Crystal record: Pd2Ni2PtSi3 (Pm)

Pd2Ni2PtSi3 was modelled from Pd2Ni2GeSi3 (Pm; itself made from NiSi by substitution) by replacing Ge by Pt.

PBE: plane-wave DFT (VASP), gave the structure
PET-OMat-S: machine-learned potential, relaxed for itself

Computing times, on virtual CPUs of a shared server
Method | k-points | One run
PBE (VASP) | 7×12×7 | 2.4 min on 4 CPUs
r2SCAN (VASP) | 7×12×7 | 3.6 min on 16 CPUs
PET-OMat-S | n/a | under 1 s on 1 CPU
One run is the wall time to compute the 8-atom cell from scratch, at fixed geometry with those k-points, plus any analysis of its bands, orbitals and charges, which differs between methods.

The cell's proportions changed by 31% as it relaxed. The density of states is a broadened average over interpolated bands, and can be 20% or more from the value at the Fermi level itself. The properties listed below are for a state with no moment on Ni.

{"space_group": "Pm (No. 6)", "abc_angstrom": [5.678, 2.953, 6.671], "angles": [90, 91.9, 90], "sites": [["Si", "1b", 0.7999, 0.5, 0.4421], ["Si", "1a", 0.1999, 0, 0.555], ["Si", "1b", 0.3361, 0.5, 0.0588], ["Ni", "1a", 0.4957, 0, 0.3313], ["Ni", "1b", 0.4927, 0.5, 0.6549], ["Pt", "1a", 0.6394, 0, 0.9576], ["Pd", "1a", 0.0239, 0, 0.2123], ["Pd", "1b", 0.0125, 0.5, 0.788]]}

At 0 K, PET-OMat-S finds no imaginary vibration in a supercell of 16 atoms.

Property | Method and value
Formation energy (eV/atom) | PBE gives −0.408, PET-OMat-S gives −0.410
Volume per atom (Å³) | PBE gives 13.98, PET-OMat-S gives 13.98
Bulk modulus (GPa) | PET-OMat-S gives 146
Density of states at E_F (states/eV per atom) | PBE gives 0.46

It has no band gap in PBE.